Relaxed structures: In3Al5P6Sb2

One point defect at a time was put into In3Al5P6Sb2: Al vacancy (site 5 of 5); P vacancy (site 1 of 6); In vacancy (site 1 of 3). The perfect cell has 48 atoms. Its lattice was held, and the atoms relaxed.

In3Al5P6Sb2 (Cm), relaxed in r2SCAN:
{"group": "Cm", "cell": {"a": 7.085, "b": 4.091, "c": 27.114, "beta": 95.0}, "sites": [["Al", "2a", 0.0024, 0.5, 0.5072], ["Al", "2a", 0.2528, 0, 0.7581], ["Al", "2a", 0.3711, 0, 0.1134], ["Al", "2a", 0.3815, 0.5, 0.6443], ["Al", "2a", 0.4998, 0.5, 0.9995], ["In", "2a", 0.1203, 0, 0.3612], ["In", "2a", 0.1263, 0.5, 0.8787], ["In", "2a", 0.2446, 0.5, 0.2342], ["P", "2a", 0.0891, 0, 0.2678], ["P", "2a", 0.0947, 0.5, 0.7837], ["P", "2a", 0.213, 0.5, 0.1392], ["P", "2a", 0.2234, 0, 0.67], ["P", "2a", 0.3418, 0, 0.0254], ["P", "2a", 0.4708, 0.5, 0.9122], ["Sb", "2a", 0.3486, 0.5, 0.5457], ["Sb", "2a", 0.4698, 0, 0.4096]]}

In3Al5P6Sb2 (Cm), relaxed in PBEsol:
{"group": "Cm", "cell": {"a": 7.057, "b": 4.074, "c": 27.024, "beta": 94.99}, "sites": [["Al", "2a", 0.0001, 0, 0.0005], ["Al", "2a", 0.1182, 0, 0.3549], ["Al", "2a", 0.129, 0.5, 0.8868], ["Al", "2a", 0.247, 0.5, 0.2414], ["Al", "2a", 0.4975, 0, 0.4926], ["In", "2a", 0.2556, 0, 0.7664], ["In", "2a", 0.3737, 0, 0.1213], ["In", "2a", 0.3799, 0.5, 0.6396], ["P", "2a", 0.0293, 0, 0.0879], ["P", "2a", 0.1583, 0.5, 0.9749], ["P", "2a", 0.2764, 0.5, 0.3297], ["P", "2a", 0.2871, 0, 0.8612], ["P", "2a", 0.4053, 0, 0.2161], ["P", "2a", 0.4111, 0.5, 0.7327], ["Sb", "2a", 0.0302, 0.5, 0.5905], ["Sb", "2a", 0.1512, 0, 0.4537]]}

A neutral Al vacancy (site 5 of 5) in In3Al5P6Sb2 (Cm), 48-atom cell, relaxed in r2SCAN:
47
Lattice="0 -7.0854 0 -6.1361 3.5427 0 2.0454 -1.1809 -27.0105" pbc="T T T"
P -4.091 -2.362 -26.355
P 0 -2.362 -26.355
P -2.045 1.181 -26.346
Al -4.091 -2.362 -23.997
Al 0 -2.362 -23.997
Al -2.046 1.181 -23.991
P -2.046 -3.542 -23.274
P -4.092 0 -23.274
P 0.001 0 -23.274
In -2.045 -3.542 -20.728
In -4.091 -0.001 -20.728
In 0.001 -0.001 -20.728
P 0 -4.724 -19.794
P -2.045 -1.181 -19.794
P -4.09 2.361 -19.794
In 0 -4.724 -17.285
In -2.045 -1.181 -17.285
In -4.09 2.362 -17.284
Sb -4.091 -2.361 -15.905
Sb 0 -2.362 -15.905
Sb -2.045 1.18 -15.904
Al -4.09 -2.362 -13.233
Al 0 -2.362 -13.233
Al -2.044 1.18 -13.232
Sb -2.049 -3.545 -12.193
Sb -4.09 0.004 -12.193
Sb 0.005 -0.003 -12.193
Al -2.083 -3.565 -9.459
Al -4.09 0.043 -9.459
Al 0.038 -0.022 -9.458
P 0 -4.724 -8.913
P -2.045 -1.181 -8.913
P -4.09 2.361 -8.799
Al 0 -4.722 -6.516
Al -2.047 -1.181 -6.516
P -0.132 -2.436 -5.873
P -4.092 -2.211 -5.873
P -1.912 1.104 -5.872
In -4.092 -2.364 -3.371
In 0.002 -2.36 -3.371
In -2.049 1.183 -3.37
P -2.054 -3.547 -2.41
P -4.092 0.01 -2.41
P 0.008 -0.004 -2.41
Al -2.048 -3.544 -0.07
Al -4.091 0.003 -0.07
Al 0.002 -0.001 -0.07

A neutral Al vacancy (site 5 of 5) in In3Al5P6Sb2 (Cm), 48-atom cell, relaxed in PBEsol:
47
Lattice="0 -7.0567 0 -6.1113 3.5284 0 2.0371 -1.1761 -26.9216" pbc="T T T"
P -4.074 -2.352 -26.294
P 0 -2.353 -26.294
P -2.036 1.176 -26.292
Al -4.074 -2.352 -23.935
Al 0 -2.352 -23.935
Al -2.037 1.176 -23.932
P -2.037 -3.528 -23.212
P -4.074 0 -23.212
P 0.001 -0.001 -23.212
In -2.038 -3.529 -20.673
In -4.074 0.001 -20.673
In 0.003 -0.002 -20.673
P 0.001 -4.705 -19.738
P -2.036 -1.176 -19.738
P -4.073 2.352 -19.73
In 0.001 -4.705 -17.236
In -2.036 -1.176 -17.236
In -4.073 2.352 -17.225
Sb -0.004 -2.355 -15.836
Sb -4.073 -2.347 -15.836
Sb -2.032 1.173 -15.836
Al -0.007 -2.356 -13.164
Al -4.075 -2.344 -13.164
Al -2.03 1.172 -13.163
Sb -2.05 -3.535 -12.095
Sb -4.075 0.014 -12.095
Sb 0.012 -0.007 -12.095
Al -2.087 -3.557 -9.359
Al 0.049 -0.028 -9.358
Al -4.074 0.057 -9.359
P 0 -4.704 -8.863
P -2.038 -1.176 -8.863
P -4.074 2.352 -8.602
Al -0.002 -4.703 -6.463
Al -2.039 -1.175 -6.463
P -0.043 -2.375 -5.912
P -4.076 -2.304 -5.912
P -1.996 1.152 -5.912
In -4.075 -2.363 -3.406
In 0.009 -2.347 -3.406
In -2.047 1.182 -3.406
P -2.039 -3.529 -2.442
P -4.074 0.002 -2.442
P 0.002 -0.001 -2.442
Al -2.037 -3.529 -0.099
Al -4.074 0 -0.099
Al 0.001 0 -0.099

A neutral P vacancy (site 1 of 6) in In3Al5P6Sb2 (Cm), 48-atom cell, relaxed in r2SCAN:
47
Lattice="0 -7.0854 0 -6.1361 3.5427 0 2.0454 -1.1809 -27.0105" pbc="T T T"
Al 0.001 -4.605 -26.729
Al 1.943 -1.241 -26.729
P -2.046 -5.862 -26.301
P -4.128 -2.383 -26.301
Al 0.293 -2.531 -24.528
Al -3.964 -2.432 -23.947
Al -1.921 1.106 -23.947
P -1.864 -3.579 -23.41
P 0.122 -0.139 -23.41
P -3.965 -0.073 -23.331
In -1.947 -3.558 -20.846
In 0.062 -0.078 -20.846
In -4.052 -0.023 -20.779
P 0.055 -4.79 -19.872
P -4.006 -4.738 -19.872
P -1.991 -1.212 -19.858
In 0.036 -4.758 -17.352
In -4.043 -4.738 -17.352
In -2.003 -1.205 -17.339
Sb -4.055 -2.382 -15.976
Sb 0.046 -2.389 -15.994
Sb -2.01 1.16 -15.976
Al -2.047 -5.902 -13.317
Al -4.094 -2.362 -13.317
Al -0.002 -2.361 -13.331
Sb -2.047 -3.537 -12.259
Sb -4.097 0.004 -12.262
Sb -0.005 -0.002 -12.259
Al -2.071 -3.525 -9.571
Al -4.119 0.016 -9.577
Al -0.028 0.014 -9.571
P -4.117 -4.707 -8.861
P -0.027 -4.709 -8.861
P -2.082 -1.16 -8.854
Al -4.124 -4.694 -6.462
Al -0.042 -4.71 -6.462
Al -2.1 -1.15 -6.452
P -0.05 -2.333 -5.791
P -2.083 -5.868 -5.731
P -4.142 -2.347 -5.731
In -0.123 -2.291 -3.226
In -2.068 -5.798 -3.122
In -4.194 -2.395 -3.122
P -4.159 0.039 -2.391
P -2.104 -3.443 -2.15
P -0.116 0.001 -2.15
Al -4.611 0.301 -0.155

A neutral P vacancy (site 1 of 6) in In3Al5P6Sb2 (Cm), 48-atom cell, relaxed in PBEsol:
47
Lattice="0 -7.0567 0 -6.1113 3.5284 0 2.0371 -1.1761 -26.9216" pbc="T T T"
Al 0.013 -4.547 -26.613
Al 1.907 -1.266 -26.613
P -2.032 -5.82 -26.231
P -4.125 -2.387 -26.231
Al 0.285 -2.517 -24.465
Al -1.906 -5.953 -23.882
Al -3.946 -2.429 -23.882
P -1.842 -3.558 -23.356
P 0.123 -0.154 -23.356
P -3.951 -0.071 -23.278
In -1.941 -3.539 -20.806
In 0.057 -0.078 -20.806
In -4.039 -0.02 -20.739
P 0.051 -4.771 -19.833
P -3.991 -4.715 -19.833
P -1.988 -1.205 -19.814
In -4.023 -4.718 -17.327
In 0.037 -4.742 -17.327
In -1.994 -1.201 -17.308
Sb 0.051 -2.382 -15.953
Sb -4.038 -2.374 -15.931
Sb -2.001 1.156 -15.931
Al -2.04 -5.876 -13.273
Al -4.08 -2.352 -13.273
Al -0.004 -2.35 -13.291
Sb -2.039 -3.521 -12.204
Sb -4.083 0.005 -12.21
Sb -0.007 -0.002 -12.204
Al -2.063 -3.51 -9.518
Al -4.104 0.017 -9.526
Al -0.029 0.013 -9.518
P -4.101 -4.688 -8.818
P -0.027 -4.69 -8.818
P -2.075 -1.154 -8.808
Al -4.105 -4.676 -6.419
Al -0.04 -4.692 -6.419
Al -2.092 -1.144 -6.406
P -0.049 -2.324 -5.76
P -2.073 -5.843 -5.692
P -4.124 -2.34 -5.692
In -0.122 -2.282 -3.203
In -2.053 -5.773 -3.092
In -4.176 -2.392 -3.092
P -4.138 0.037 -2.386
P -2.091 -3.427 -2.122
P -0.114 -0.004 -2.122
Al -4.585 0.295 -0.144

A neutral In vacancy (site 1 of 3) in In3Al5P6Sb2 (Cm), 48-atom cell, relaxed in r2SCAN:
47
Lattice="0 -7.0854 0 -6.1361 3.5427 0 2.0454 -1.1809 -27.0105" pbc="T T T"
Al 0.003 -4.721 -26.949
Al -2.05 -1.179 -26.949
Al -4.091 2.358 -26.949
P -4.091 -2.361 -26.265
P 0 -2.362 -26.265
P -2.046 1.181 -26.265
Al 0.019 -2.373 -23.853
Al -4.092 -2.339 -23.852
Al -2.066 1.17 -23.852
P -2.046 -3.542 -23.204
P -4.092 0.001 -23.22
P -0.001 0 -23.204
In -2.045 -3.542 -20.617
In 0 0 -20.617
P 0.228 -4.592 -19.948
P -2.274 -1.049 -19.948
P -4.091 2.099 -19.948
In -4.09 -4.704 -17.502
In -0.016 -4.734 -17.502
In -2.027 -1.192 -17.502
Sb 0.025 -2.376 -16
Sb -4.09 -2.334 -16
Sb -2.069 1.166 -16
Al -2.041 -5.903 -13.342
Al -4.09 -2.366 -13.342
Al -0.003 -2.36 -13.342
Sb -2.045 -3.543 -12.278
Sb -4.09 0 -12.284
Sb 0 0 -12.278
Al -2.045 -3.543 -9.593
Al -4.09 0 -9.596
Al 0 0 -9.593
P 0.001 -4.724 -8.9
P -2.045 -1.181 -8.9
P -4.09 2.361 -8.9
Al 0 -4.724 -6.5
Al -2.046 -1.181 -6.5
Al -4.091 2.362 -6.5
P -4.091 -2.362 -5.811
P 0 -2.362 -5.812
P -2.045 1.181 -5.811
In -4.091 -2.362 -3.221
In -0.001 -2.361 -3.221
In -2.046 1.181 -3.221
P -2.046 -3.543 -2.321
P -4.091 0 -2.321
P 0 0.001 -2.321

A neutral In vacancy (site 1 of 3) in In3Al5P6Sb2 (Cm), 48-atom cell, relaxed in PBEsol:
47
Lattice="0 -7.0567 0 -6.1113 3.5284 0 2.0371 -1.1761 -26.9216" pbc="T T T"
Al 0.001 -4.703 -26.835
Al -2.039 -1.175 -26.835
Al -4.075 2.35 -26.835
P 0.003 -2.354 -26.157
P -4.074 -2.348 -26.157
P -2.041 1.174 -26.157
Al 0.032 -2.37 -23.745
Al -4.075 -2.315 -23.745
Al -2.07 1.158 -23.745
P -2.038 -3.528 -23.124
P -0.001 0 -23.124
P -4.075 0.001 -23.031
In -2.036 -3.528 -20.547
In 0 -0.001 -20.547
P 0.291 -4.538 -19.944
P -2.326 -1.009 -19.942
P -4.073 2.017 -19.944
In -4.072 -4.679 -17.503
In -0.021 -4.719 -17.503
In -2.011 -1.191 -17.501
Sb 0.033 -2.371 -15.983
Sb -4.073 -2.318 -15.983
Sb -2.066 1.158 -15.983
Al -2.03 -5.876 -13.327
Al -4.074 -2.36 -13.327
Al -0.007 -2.348 -13.327
Sb -4.074 0 -12.252
Sb -2.037 -3.528 -12.237
Sb 0 0 -12.237
Al -2.038 -3.528 -9.554
Al -4.075 0 -9.564
Al -0.001 0 -9.554
P 0 -4.704 -8.865
P -2.039 -1.175 -8.865
P -4.075 2.351 -8.865
Al 0 -4.704 -6.465
Al -2.038 -1.175 -6.465
Al -4.075 2.352 -6.465
P -4.075 -2.352 -5.778
P -0.001 -2.352 -5.777
P -2.037 1.177 -5.778
In -4.075 -2.352 -3.197
In -0.001 -2.352 -3.195
In -2.038 1.177 -3.197
P -0.001 -7.055 -2.297
P -2.039 -3.529 -2.297
P -4.074 0 -2.297
